Relaxed structures: Co8Ge

One point defect at a time was put into Co8Ge: Co vacancy (next to 10 Co and 2 Ge); Ge-on-Co antisite (next to 11 Co and 1 Ge); H interstitial. The perfect cell has 27 atoms. Its lattice was held, and the atoms relaxed.

A neutral Co vacancy (next to 10 Co and 2 Ge) in Co8Ge (I4/mmm), 27-atom cell, spin-polarized, relaxed in r2SCAN:
{"group": "Fmm2", "cell": {"a": 10.63, "b": 10.649, "c": 10.63}, "sites": [["Co", "4a", 0, 0, 0.3295], ["Co", "8c", 0, 0.1675, 0.1714], ["Co", "8c", 0, 0.1675, 0.829], ["Co", "8d", 0.1678, 0, 0.8281], ["Co", "8d", 0.1697, 0, 0.1687], ["Co", "8d", 0.1736, 0, 0.4983], ["Co", "16e", 0.1692, 0.1665, 0.3312], ["Co", "16e", 0.1701, 0.1674, 0.6688], ["Co", "16e", 0.1705, 0.1676, 0.9992], ["Ge", "4a", 0, 0, 0.9979], ["Ge", "8c", 0, 0.1605, 0.5065]]}

A neutral Co vacancy (next to 10 Co and 2 Ge) in Co8Ge (I4/mmm), 27-atom cell, spin-polarized, relaxed in PBEsol:
{"group": "Fmm2", "cell": {"a": 10.467, "b": 10.467, "c": 10.467}, "sites": [["Co", "4a", 0, 0, 0.3298], ["Co", "8c", 0, 0.1666, 0.8279], ["Co", "8c", 0, 0.1676, 0.1718], ["Co", "8d", 0.1668, 0, 0.8285], ["Co", "8d", 0.1711, 0, 0.1694], ["Co", "8d", 0.1735, 0, 0.4974], ["Co", "16e", 0.1696, 0.1662, 0.3308], ["Co", "16e", 0.1697, 0.1675, 0.6692], ["Co", "16e", 0.1702, 0.1679, 0.9998], ["Ge", "4a", 0, 0, 0], ["Ge", "8c", 0, 0.1616, 0.5048]]}

A neutral Ge-on-Co antisite (next to 11 Co and 1 Ge) in Co8Ge (I4/mmm), 27-atom cell, spin-polarized, relaxed in r2SCAN:
{"group": "Imm2", "cell": {"a": 7.516, "b": 10.649, "c": 7.516}, "sites": [["Co", "2a", 0, 0, 0.3361], ["Co", "4c", 0.1615, 0.5, 0.5017], ["Co", "4c", 0.1682, 0.5, 0.1697], ["Co", "4c", 0.1726, 0.5, 0.8279], ["Co", "4d", 0, 0.3341, 0.6625], ["Co", "4d", 0, 0.3357, 0.3378], ["Co", "8e", 0.1636, 0.1718, 0.4959], ["Co", "8e", 0.1707, 0.1653, 0.8309], ["Co", "8e", 0.1716, 0.1689, 0.1724], ["Ge", "2a", 0, 0, 0.017], ["Ge", "2a", 0, 0, 0.6537], ["Ge", "4d", 0, 0.3336, 0.9987]]}

A neutral Ge-on-Co antisite (next to 11 Co and 1 Ge) in Co8Ge (I4/mmm), 27-atom cell, spin-polarized, relaxed in PBEsol:
{"group": "Imm2", "cell": {"a": 7.401, "b": 10.467, "c": 7.401}, "sites": [["Co", "2a", 0, 0, 0.3345], ["Co", "4c", 0.1611, 0.5, 0.5012], ["Co", "4c", 0.1673, 0.5, 0.1702], ["Co", "4c", 0.1714, 0.5, 0.8284], ["Co", "4d", 0, 0.3335, 0.6616], ["Co", "4d", 0, 0.3344, 0.3388], ["Co", "8e", 0.1643, 0.1709, 0.4957], ["Co", "8e", 0.1696, 0.1651, 0.8314], ["Co", "8e", 0.1721, 0.1688, 0.1722], ["Ge", "2a", 0, 0, 0.017], ["Ge", "2a", 0, 0, 0.6514], ["Ge", "4d", 0, 0.3331, 0.9996]]}

A neutral H interstitial in Co8Ge (I4/mmm), 27-atom cell, spin-polarized, relaxed in r2SCAN:
{"group": "Imm2", "cell": {"a": 7.516, "b": 10.649, "c": 7.516}, "sites": [["Co", "2b", 0, 0.5, 0.3345], ["Co", "2b", 0, 0.5, 0.6552], ["Co", "4c", 0.1638, 0, 0.4972], ["Co", "4c", 0.1716, 0, 0.8235], ["Co", "4c", 0.1761, 0, 0.162], ["Co", "4d", 0, 0.1665, 0.6552], ["Co", "4d", 0, 0.1699, 0.3335], ["Co", "8e", 0.1605, 0.3332, 0.4946], ["Co", "8e", 0.171, 0.3331, 0.8229], ["Co", "8e", 0.1716, 0.3333, 0.1664], ["Ge", "2b", 0, 0.5, 0.9946], ["Ge", "4d", 0, 0.1668, 0.9945], ["H", "2a", 0, 0, 0.3242]]}

A neutral H interstitial in Co8Ge (I4/mmm), 27-atom cell, spin-polarized, relaxed in PBEsol:
{"group": "Imm2", "cell": {"a": 7.401, "b": 10.467, "c": 7.401}, "sites": [["Co", "2b", 0, 0.5, 0.3341], ["Co", "2b", 0, 0.5, 0.6556], ["Co", "4c", 0.1643, 0, 0.4974], ["Co", "4c", 0.1716, 0, 0.8235], ["Co", "4c", 0.1755, 0, 0.1623], ["Co", "4d", 0, 0.1669, 0.656], ["Co", "4d", 0, 0.1696, 0.3336], ["Co", "8e", 0.1606, 0.3334, 0.4943], ["Co", "8e", 0.1703, 0.3326, 0.823], ["Co", "8e", 0.1715, 0.3333, 0.1661], ["Ge", "2b", 0, 0.5, 0.9948], ["Ge", "4d", 0, 0.1665, 0.9948], ["H", "2a", 0, 0, 0.3225]]}
